Relaxed structures: NaNO2

A uniaxial stress strained NaNO2 along [010]. Positive strain is tensile. The atoms and the rest of the lattice relaxed, so that the only stress is the imposed one.

NaNO2 (Imm2), relaxed in PBEsol (Quantum ESPRESSO):
{"group": "Imm2", "cell": {"a": 3.571, "b": 5.42, "c": 5.527}, "sites": [["N", "2a", 0, 0, 0.1241], ["Na", "2a", 0, 0, 0.5856], ["O", "4d", 0, 0.196, 0.0007]]}

NaNO2 (Imm2), relaxed in LDA (VASP):
{"group": "Imm2", "cell": {"a": 3.372, "b": 5.319, "c": 5.369}, "sites": [["N", "2a", 0, 0, 0.1262], ["Na", "2a", 0, 0, 0.5867], ["O", "4d", 0, 0.1987, 0.9991]]}

NaNO2 (Imm2), -0.8% uniaxial strain along [010], relaxed in PBEsol (Quantum ESPRESSO):
{"group": "Imm2", "cell": {"a": 3.589, "b": 5.377, "c": 5.532}, "sites": [["N", "2a", 0, 0, 0.124], ["Na", "2a", 0, 0, 0.5858], ["O", "4d", 0, 0.1975, 0.0006]]}

NaNO2 (Imm2), -0.8% uniaxial strain along [010], relaxed in PBE (SIESTA):
{"group": "Imm2", "cell": {"a": 3.671, "b": 5.433, "c": 5.596}, "sites": [["N", "2a", 0, 0, 0.1247], ["Na", "2a", 0, 0, 0.5882], ["O", "4d", 0, 0.1986, 0.9991]]}

NaNO2 (Imm2), +0.8% uniaxial strain along [010], relaxed in PBEsol (Quantum ESPRESSO):
{"group": "Imm2", "cell": {"a": 3.555, "b": 5.463, "c": 5.522}, "sites": [["N", "2a", 0, 0, 0.1242], ["Na", "2a", 0, 0, 0.5855], ["O", "4d", 0, 0.1944, 0.0007]]}

NaNO2 (Imm2), +0.8% uniaxial strain along [010], relaxed in PBE (SIESTA):
{"group": "Imm2", "cell": {"a": 3.635, "b": 5.521, "c": 5.585}, "sites": [["N", "2a", 0, 0, 0.125], ["Na", "2a", 0, 0, 0.5878], ["O", "4d", 0, 0.1955, 0.9991]]}

NaNO2 (Imm2), +1.6% uniaxial strain along [010], relaxed in PBEsol (Quantum ESPRESSO):
{"group": "Imm2", "cell": {"a": 3.54, "b": 5.507, "c": 5.517}, "sites": [["N", "2a", 0, 0, 0.1244], ["Na", "2a", 0, 0, 0.5854], ["O", "4d", 0, 0.1929, 0.0007]]}

NaNO2 (Imm2), +1.6% uniaxial strain along [010], relaxed in LDA (VASP):
{"group": "Imm2", "cell": {"a": 3.334, "b": 5.404, "c": 5.359}, "sites": [["N", "2a", 0, 0, 0.1264], ["Na", "2a", 0, 0, 0.5863], ["O", "4d", 0, 0.1956, 0.9992]]}

NaNO2 (Imm2), +1.6% uniaxial strain along [010], relaxed in PBE (SIESTA):
{"group": "Imm2", "cell": {"a": 3.622, "b": 5.565, "c": 5.578}, "sites": [["N", "2a", 0, 0, 0.1252], ["Na", "2a", 0, 0, 0.5876], ["O", "4d", 0, 0.194, 0.9992]]}

NaNO2 (Imm2), +1.6% uniaxial strain along [010], other dimensions held, relaxed in PBEsol (Quantum ESPRESSO):
{"group": "Imm2", "cell": {"a": 3.572, "b": 5.507, "c": 5.528}, "sites": [["N", "2a", 0, 0, 0.1242], ["Na", "2a", 0, 0, 0.5852], ["O", "4d", 0, 0.193, 0.0009]]}

NaNO2 (Imm2), +1.6% uniaxial strain along [010], other dimensions held, relaxed in PBE (SIESTA):
{"group": "Imm2", "cell": {"a": 3.652, "b": 5.565, "c": 5.591}, "sites": [["N", "2a", 0, 0, 0.125], ["Na", "2a", 0, 0, 0.5875], ["O", "4d", 0, 0.1941, 0.9993]]}
